Relaxed structures: Zr2S2SeTe

One point defect at a time was put into Zr2S2SeTe: Te vacancy; S-on-Te antisite; Se-on-Te antisite. The perfect cell has 24 atoms. Its lattice was held, and the atoms relaxed.

A neutral Te vacancy in Zr2S2SeTe (P3m1), 24-atom cell, relaxed in PBE+D3(BJ) (GPAW):
{"group": "P3", "cell": {"a": 7.218, "c": 12.643}, "sites": [["S", "1b", "1/3", "2/3", 0.1221], ["S", "1b", "1/3", "2/3", 0.3665], ["S", "3d", 0.332, 0.1668, 0.1216], ["S", "3d", 0.3328, 0.1696, 0.3669], ["Se", "1a", 0, 0, 0.868], ["Se", "3d", 0.0093, 0.4944, 0.9017], ["Te", "3d", 0.4507, 0.0004, 0.6026], ["Zr", "1a", 0, 0, 0.245], ["Zr", "1b", "1/3", "2/3", 0.7631], ["Zr", "3d", 0.3659, 0.1897, 0.7718], ["Zr", "3d", 0.4993, 0.0002, 0.2434]]}

A neutral S-on-Te antisite in Zr2S2SeTe (P3m1), 24-atom cell, relaxed in PBE+D3(BJ) (GPAW):
{"group": "P3m1", "cell": {"a": 7.218, "c": 12.643}, "sites": [["S", "1a", 0, 0, 0.6358], ["S", "1b", "1/3", "2/3", 0.1182], ["S", "1b", "1/3", "2/3", 0.3629], ["S", "3d", 0.3268, 0.1634, 0.1245], ["S", "3d", 0.3403, 0.1701, 0.3694], ["Se", "1a", 0, 0, 0.8959], ["Se", "3d", 0.5032, 0.0064, 0.8913], ["Te", "3d", 0.003, 0.5015, 0.6018], ["Zr", "1a", 0, 0, 0.263], ["Zr", "1b", "1/3", "2/3", 0.7746], ["Zr", "3d", 0.0001, 0.5001, 0.2389], ["Zr", "3d", 0.3261, 0.1631, 0.7572]]}

A neutral Se-on-Te antisite in Zr2S2SeTe (P3m1), 24-atom cell, relaxed in PBE+D3(BJ) (GPAW):
{"group": "P3m1", "cell": {"a": 7.218, "c": 12.643}, "sites": [["S", "1b", "1/3", "2/3", 0.1187], ["S", "1b", "1/3", "2/3", 0.3633], ["S", "3d", 0.3266, 0.1633, 0.1247], ["S", "3d", 0.3403, 0.1702, 0.3695], ["Se", "1a", 0, 0, 0.6233], ["Se", "1a", 0, 0, 0.8941], ["Se", "3d", 0.5023, 0.0046, 0.8925], ["Te", "3d", 0.0025, 0.5012, 0.6025], ["Zr", "1a", 0, 0, 0.2624], ["Zr", "1b", "1/3", "2/3", 0.7734], ["Zr", "3d", 0.0001, 0.5001, 0.2396], ["Zr", "3d", 0.3294, 0.1647, 0.7595]]}
